Relaxed structures: Al4C3

Shear strain was applied to Al4C3 between [0001] and [11-20]. The strain is the decrease of the right angle between them, in hundredths of a radian. Only the atoms relaxed in the strained cells.

Al4C3 (R-3m), relaxed in rVV10 (VASP):
{"group": "R-3m", "cell": {"a": 3.361, "c": 25.224}, "sites": [["Al", "6c", 0, 0, 0.1299], ["Al", "6c", 0, 0, 0.2936], ["C", "3a", 0, 0, 0], ["C", "6c", 0, 0, 0.217]]}

Al4C3 (R-3m), relaxed in PBEsol0 (our DFT code):
{"group": "R-3m", "cell": {"a": 3.32, "c": 24.834}, "sites": [["Al", "6c", 0, 0, 0.1301], ["Al", "6c", 0, 0, 0.2935], ["C", "3a", 0, 0, 0], ["C", "6c", 0, 0, 0.2168]]}

Al4C3 (R-3m), +1.8% shear strain between [0001] and [11-20], relaxed in r2SCAN (our DFT code):
{"group": "P-1", "cell": {"a": 3.337, "b": 3.337, "c": 8.507, "alpha": 89.5, "beta": 79.2, "gamma": 60.0}, "sites": [["Al", "2i", 0.263, 0.8671, 0.6096], ["Al", "2i", 0.4127, 0.2937, 0.8804], ["C", "1a", 0, 0, 0], ["C", "2i", 0.4296, 0.7872, 0.3497]]}

Al4C3 (R-3m), +1.8% shear strain between [0001] and [11-20], relaxed in PBEsol (our DFT code):
{"group": "P-1", "cell": {"a": 3.338, "b": 3.338, "c": 8.518, "alpha": 89.5, "beta": 79.21, "gamma": 60.0}, "sites": [["Al", "2i", 0.2627, 0.8673, 0.6102], ["Al", "2i", 0.4124, 0.2941, 0.8804], ["C", "1a", 0, 0, 0], ["C", "2i", 0.4293, 0.7874, 0.35]]}

Al4C3 (R-3m), +1.8% shear strain between [0001] and [11-20], relaxed in rVV10 (VASP):
{"group": "P-1", "cell": {"a": 3.362, "b": 3.362, "c": 8.6, "alpha": 89.5, "beta": 79.24, "gamma": 60.0}, "sites": [["Al", "2i", 0.2625, 0.8673, 0.6104], ["Al", "2i", 0.4129, 0.2935, 0.8807], ["C", "1a", 0, 0, 0], ["C", "2i", 0.43, 0.7871, 0.3491]]}

Al4C3 (R-3m), +1.8% shear strain between [0001] and [11-20], relaxed in HSE06 (our DFT code):
{"group": "P-1", "cell": {"a": 3.332, "b": 3.332, "c": 8.502, "alpha": 89.5, "beta": 79.21, "gamma": 60.0}, "sites": [["Al", "2i", 0.2629, 0.8672, 0.6098], ["Al", "2i", 0.4125, 0.2939, 0.8805], ["C", "1a", 0, 0, 0], ["C", "2i", 0.4296, 0.7872, 0.3496]]}

Al4C3 (R-3m), +1.8% shear strain between [0001] and [11-20], relaxed in PBEsol0 (our DFT code):
{"group": "P-1", "cell": {"a": 3.32, "b": 3.32, "c": 8.468, "alpha": 89.5, "beta": 79.21, "gamma": 60.0}, "sites": [["Al", "2i", 0.2629, 0.8672, 0.6097], ["Al", "2i", 0.4123, 0.2941, 0.8805], ["C", "1a", 0, 0, 0], ["C", "2i", 0.4296, 0.7872, 0.3497]]}

Al4C3 (R-3m), +1.8% shear strain between [0001] and [11-20], relaxed in LDA (CP2K):
{"group": "P-1", "cell": {"a": 3.296, "b": 3.296, "c": 8.415, "alpha": 89.5, "beta": 79.22, "gamma": 60.0}, "sites": [["Al", "2i", 0.263, 0.8671, 0.6097], ["Al", "2i", 0.4124, 0.294, 0.8806], ["C", "1a", 0, 0, 0], ["C", "2i", 0.4294, 0.7874, 0.3499]]}

Al4C3 (R-3m), +3.6% shear strain between [0001] and [11-20], relaxed in r2SCAN (our DFT code):
{"group": "P-1", "cell": {"a": 3.337, "b": 3.337, "c": 8.479, "alpha": 88.99, "beta": 79.68, "gamma": 60.01}, "sites": [["Al", "2i", 0.2659, 0.8644, 0.6095], ["Al", "2i", 0.4123, 0.2938, 0.8804], ["C", "1a", 0, 0, 0], ["C", "2i", 0.4257, 0.7912, 0.3497]]}

Al4C3 (R-3m), +3.6% shear strain between [0001] and [11-20], relaxed in PBEsol (our DFT code):
{"group": "P-1", "cell": {"a": 3.338, "b": 3.338, "c": 8.489, "alpha": 88.99, "beta": 79.69, "gamma": 60.01}, "sites": [["Al", "2i", 0.2656, 0.8645, 0.6101], ["Al", "2i", 0.4115, 0.2945, 0.8804], ["C", "1a", 0, 0, 0], ["C", "2i", 0.4252, 0.7915, 0.35]]}

Al4C3 (R-3m), +3.6% shear strain between [0001] and [11-20], relaxed in rVV10 (VASP):
{"group": "P-1", "cell": {"a": 3.362, "b": 3.362, "c": 8.571, "alpha": 88.99, "beta": 79.72, "gamma": 60.01}, "sites": [["Al", "2i", 0.2653, 0.8646, 0.6103], ["Al", "2i", 0.4128, 0.2933, 0.8806], ["C", "1a", 0, 0, 0], ["C", "2i", 0.4261, 0.7911, 0.3491]]}

Al4C3 (R-3m), +3.6% shear strain between [0001] and [11-20], relaxed in HSE06 (our DFT code):
{"group": "P-1", "cell": {"a": 3.332, "b": 3.332, "c": 8.473, "alpha": 88.99, "beta": 79.69, "gamma": 60.01}, "sites": [["Al", "2i", 0.2657, 0.8645, 0.6097], ["Al", "2i", 0.4119, 0.2942, 0.8804], ["C", "1a", 0, 0, 0], ["C", "2i", 0.4257, 0.7912, 0.3496]]}

Al4C3 (R-3m), +3.6% shear strain between [0001] and [11-20], relaxed in PBEsol0 (our DFT code):
{"group": "P-1", "cell": {"a": 3.32, "b": 3.32, "c": 8.44, "alpha": 88.99, "beta": 79.68, "gamma": 60.01}, "sites": [["Al", "2i", 0.2658, 0.8645, 0.6096], ["Al", "2i", 0.4115, 0.2945, 0.8805], ["C", "1a", 0, 0, 0], ["C", "2i", 0.4256, 0.7913, 0.3497]]}

Al4C3 (R-3m), +3.6% shear strain between [0001] and [11-20], relaxed in LDA (CP2K):
{"group": "P-1", "cell": {"a": 3.296, "b": 3.296, "c": 8.387, "alpha": 88.99, "beta": 79.7, "gamma": 60.01}, "sites": [["Al", "2i", 0.2658, 0.8643, 0.6097], ["Al", "2i", 0.4117, 0.2943, 0.8805], ["C", "1a", 0, 0, 0], ["C", "2i", 0.4254, 0.7914, 0.3499]]}

Al4C3 (R-3m), +5.4% shear strain between [0001] and [11-20], relaxed in r2SCAN (our DFT code):
{"group": "P-1", "cell": {"a": 3.337, "b": 3.337, "c": 8.451, "alpha": 88.48, "beta": 80.16, "gamma": 60.02}, "sites": [["Al", "2i", 0.2688, 0.8616, 0.6094], ["Al", "2i", 0.4118, 0.2938, 0.8803], ["C", "1a", 0, 0, 0], ["C", "2i", 0.4218, 0.7953, 0.3497]]}

Al4C3 (R-3m), +5.4% shear strain between [0001] and [11-20], relaxed in PBEsol (our DFT code):
{"group": "P-1", "cell": {"a": 3.338, "b": 3.338, "c": 8.462, "alpha": 88.48, "beta": 80.17, "gamma": 60.02}, "sites": [["Al", "2i", 0.2686, 0.8617, 0.61], ["Al", "2i", 0.4106, 0.2949, 0.8803], ["C", "1a", 0, 0, 0], ["C", "2i", 0.4212, 0.7957, 0.35]]}

Al4C3 (R-3m), +5.4% shear strain between [0001] and [11-20], relaxed in rVV10 (VASP):
{"group": "P-1", "cell": {"a": 3.362, "b": 3.362, "c": 8.543, "alpha": 88.48, "beta": 80.2, "gamma": 60.02}, "sites": [["Al", "2i", 0.2682, 0.8618, 0.6102], ["Al", "2i", 0.4126, 0.293, 0.8805], ["C", "1a", 0, 0, 0], ["C", "2i", 0.4222, 0.7952, 0.3492]]}

Al4C3 (R-3m), +5.4% shear strain between [0001] and [11-20], relaxed in HSE06 (our DFT code):
{"group": "P-1", "cell": {"a": 3.332, "b": 3.332, "c": 8.446, "alpha": 88.48, "beta": 80.17, "gamma": 60.02}, "sites": [["Al", "2i", 0.2686, 0.8618, 0.6096], ["Al", "2i", 0.4112, 0.2944, 0.8803], ["C", "1a", 0, 0, 0], ["C", "2i", 0.4218, 0.7953, 0.3496]]}

Al4C3 (R-3m), +5.4% shear strain between [0001] and [11-20], relaxed in PBEsol0 (our DFT code):
{"group": "P-1", "cell": {"a": 3.321, "b": 3.321, "c": 8.412, "alpha": 88.48, "beta": 80.16, "gamma": 60.02}, "sites": [["Al", "2i", 0.2687, 0.8617, 0.6095], ["Al", "2i", 0.4107, 0.2948, 0.8804], ["C", "1a", 0, 0, 0], ["C", "2i", 0.4217, 0.7954, 0.3497]]}

Al4C3 (R-3m), +5.4% shear strain between [0001] and [11-20], relaxed in LDA (CP2K):
{"group": "P-1", "cell": {"a": 3.296, "b": 3.296, "c": 8.36, "alpha": 88.48, "beta": 80.18, "gamma": 60.02}, "sites": [["Al", "2i", 0.2688, 0.8616, 0.6095], ["Al", "2i", 0.4109, 0.2946, 0.8804], ["C", "1a", 0, 0, 0], ["C", "2i", 0.4215, 0.7956, 0.3499]]}
